La4ZrN5 (I4/m)

La4ZrN5 was built from Y4ZrN5 (I4/m) by replacing Y by La.

Our DFT code relaxed the cell in r2SCAN, with our DFT code's soft PAW datasets, plane waves to 500 eV, Gaussian smearing of 0.1 eV. A copy was also relaxed with the hybrid HSE06 (our DFT code), PBEsol (our DFT code) and the machine-learned potential PET-OMAD-S.

Computing times, on virtual CPUs of a shared AMD EPYC server
Method | k-points | One run
r2SCAN (our DFT code) | 8×8×8 | 1.8 min on 1 CPU
PBEsol (our DFT code) | 8×8×8 | 81 s on 1 CPU
r2SCAN-L (VASP) | 8×8×8 | not given
r2SCAN+SOC (our DFT code) | 8×8×8 | 2.3 min on 2 CPUs
HSE06 (our DFT code) | 8×8×8 | 91 s on 12 CPUs
PET-OMAD-S | n/a | under 1 s on 1 CPU
One run is the wall time to compute the 10-atom cell from scratch, at fixed geometry with those k-points, plus any analysis of its bands, orbitals and charges, which differs between methods.

A machine-learned potential finds that this structure, once disturbed, distorts and gains at least 24 meV per atom. HSE06 tends to make a metal's bands too wide and its moments too large, so a GGA is often nearer to measurement. The density of states is a broadened average over interpolated bands, and can be 20% or more from the value at the Fermi level itself.

The crystal is tetragonal (I4/m). Its primitive cell in fractional coordinates:
a, b, c = 6.296, 6.296, 6.296 Å; α, β, γ = 99.61°, 99.61°, 131.77°
N 0.5 0.5 0
N 0.0908 0.7343 0.825
N 0.9092 0.2657 0.175
N 0.2657 0.0908 0.3565
N 0.7343 0.9092 0.6435
La 0.2027 0.3951 0.5979
La 0.7973 0.6049 0.4021
La 0.6049 0.2027 0.8076
La 0.3951 0.7973 0.1924
Zr 0 0 0

Property | r2SCAN | HSE06 | PBEsol | PET-OMAD-S
Formation energy (eV/atom) | −1.585 | −1.432 | −1.469 | −1.310
Volume per atom (Å³) | 16.99 | 16.81 | 16.51 | 16.75
Bulk modulus (GPa) | 141 | n/a | 144 | 143
Density of states at E_F (states/eV per atom) | 0.20 | 0.16 | 0.21 | n/a
Shear modulus (GPa) | 77 | n/a | 76 | 34
Debye temperature from elasticity (K) | 427 | n/a | 422 | 286

It has no band gap in r2SCAN. It has none in HSE06 either.

At 0 K, PBEsol finds it unstable, with imaginary vibration at the zone centre (down to 209i cm⁻¹).